Relaxed structures: Au3TaS2Te2

In strained Au3TaS2Te2, one Ta atom in 4 was replaced by Nb or Mo. All runs used one cell of 32 atoms, in which the atoms and the lattice normal to the strained plane relaxed.

Au3TaS2Te2 (Cmm2), under -0.8% of biaxial strain in the (010) plane (on the ordered crystal's own axes), relaxed in LDA:
{"group": "Cmm2", "cell": {"a": 8.106, "b": 8.752, "c": 5.881}, "sites": [["Au", "2a", 0, 0, 0.5103], ["Au", "4c", 0.25, 0.25, 0.0072], ["S", "4e", 0, 0.2157, 0.2368], ["Ta", "2a", 0, 0, 0.0078], ["Te", "4d", 0.2218, 0.5, 0.747]]}

Nb substituting for Ta in Au3TaS2Te2 (Cmm2), under -0.8% of biaxial strain in the (010) plane (on the ordered crystal's own axes), 1 in 4, relaxed in LDA:
{"group": "Fmm2", "cell": {"a": 16.211, "b": 17.489, "c": 11.762}, "sites": [["Au", "4a", 0, 0, 0.2453], ["Au", "4a", 0, 0, 0.7457], ["Au", "8b", 0.25, 0.25, 0.2449], ["Au", "16e", 0.1246, 0.1249, 0.9957], ["Au", "16e", 0.125, 0.125, 0.4967], ["Nb", "4a", 0, 0, 0.9953], ["S", "8c", 0, 0.108, 0.3819], ["S", "8c", 0, 0.1085, 0.8809], ["S", "16e", 0.25, 0.1421, 0.3817], ["Ta", "4a", 0, 0, 0.4964], ["Ta", "8b", 0.25, 0.25, 0.4962], ["Te", "8d", 0.1388, 0, 0.1264], ["Te", "8d", 0.1391, 0, 0.6269], ["Te", "16e", 0.1109, 0.2498, 0.1266]]}

Mo substituting for Ta in Au3TaS2Te2 (Cmm2), under -0.8% of biaxial strain in the (010) plane (on the ordered crystal's own axes), 1 in 4, relaxed in LDA:
{"group": "Fmm2", "cell": {"a": 16.211, "b": 17.478, "c": 11.762}, "sites": [["Au", "4a", 0, 0, 0.2463], ["Au", "4a", 0, 0, 0.7453], ["Au", "8b", 0.25, 0.25, 0.2451], ["Au", "16e", 0.1242, 0.1259, 0.995], ["Au", "16e", 0.125, 0.1251, 0.4962], ["Mo", "4a", 0, 0, 0.996], ["S", "8c", 0, 0.1063, 0.8834], ["S", "8c", 0, 0.1082, 0.382], ["S", "16e", 0.25, 0.142, 0.3817], ["Ta", "4a", 0, 0, 0.4969], ["Ta", "8b", 0.25, 0.25, 0.4965], ["Te", "8d", 0.1373, 0, 0.1231], ["Te", "8d", 0.1402, 0, 0.6264], ["Te", "16e", 0.1107, 0.2499, 0.6276]]}
